Relaxed structures: GeSi7

In GeSi7, every Ge atom was replaced by C or Sn. Each began in the structure of GeSi7, and the atoms and the lattice relaxed within its symmetry.

GeSi7 (P-43m), relaxed in TPSS (VASP):
{"group": "P-43m", "cell": {"a": 5.484}, "sites": [["Ge", "1a", 0, 0, 0], ["Si", "3c", 0, 0.5, 0.5], ["Si", "4e", 0.2533, 0.2533, 0.2533]]}

CSi7 (P-43m), relaxed in r2SCAN (VASP):
{"group": "P-43m", "cell": {"a": 5.169}, "sites": [["C", "1a", 0, 0, 0], ["Si", "3c", 0, 0.5, 0.5], ["Si", "4e", 0.225, 0.225, 0.225]]}

CSi7 (P-43m), relaxed in TPSS (VASP):
{"group": "P-43m", "cell": {"a": 5.178}, "sites": [["C", "1a", 0, 0, 0], ["Si", "3c", 0, 0.5, 0.5], ["Si", "4e", 0.2249, 0.2249, 0.2249]]}

CSi7 (P-43m), relaxed in LDA (CP2K):
{"group": "P-43m", "cell": {"a": 5.117}, "sites": [["C", "1a", 0, 0, 0], ["Si", "3c", 0, 0.5, 0.5], ["Si", "4e", 0.2242, 0.2242, 0.2242]]}

SnSi7 (P-43m), relaxed in TPSS (VASP):
{"group": "P-43m", "cell": {"a": 5.596}, "sites": [["Si", "3c", 0, 0.5, 0.5], ["Si", "4e", 0.2624, 0.2624, 0.2624], ["Sn", "1a", 0, 0, 0]]}

SnSi7 (P-43m), held on the lattice of GeSi7, relaxed in r2SCAN (VASP):
{"group": "P-43m", "cell": {"a": 5.465}, "sites": [["Si", "3c", 0, 0.5, 0.5], ["Si", "4e", 0.2622, 0.2622, 0.2622], ["Sn", "1a", 0, 0, 0]]}

SnSi7 (P-43m), held on the lattice of GeSi7, relaxed in PBEsol (VASP):
{"group": "P-43m", "cell": {"a": 5.461}, "sites": [["Si", "3c", 0, 0.5, 0.5], ["Si", "4e", 0.2624, 0.2624, 0.2624], ["Sn", "1a", 0, 0, 0]]}

SnSi7 (P-43m), held on the lattice of GeSi7, relaxed in TPSS (VASP):
{"group": "P-43m", "cell": {"a": 5.484}, "sites": [["Si", "3c", 0, 0.5, 0.5], ["Si", "4e", 0.263, 0.263, 0.263], ["Sn", "1a", 0, 0, 0]]}

SnSi7 (P-43m), held on the lattice of GeSi7, relaxed in LDA (CP2K):
{"group": "P-43m", "cell": {"a": 5.412}, "sites": [["Si", "3c", 0, 0.5, 0.5], ["Si", "4e", 0.2615, 0.2615, 0.2615], ["Sn", "1a", 0, 0, 0]]}
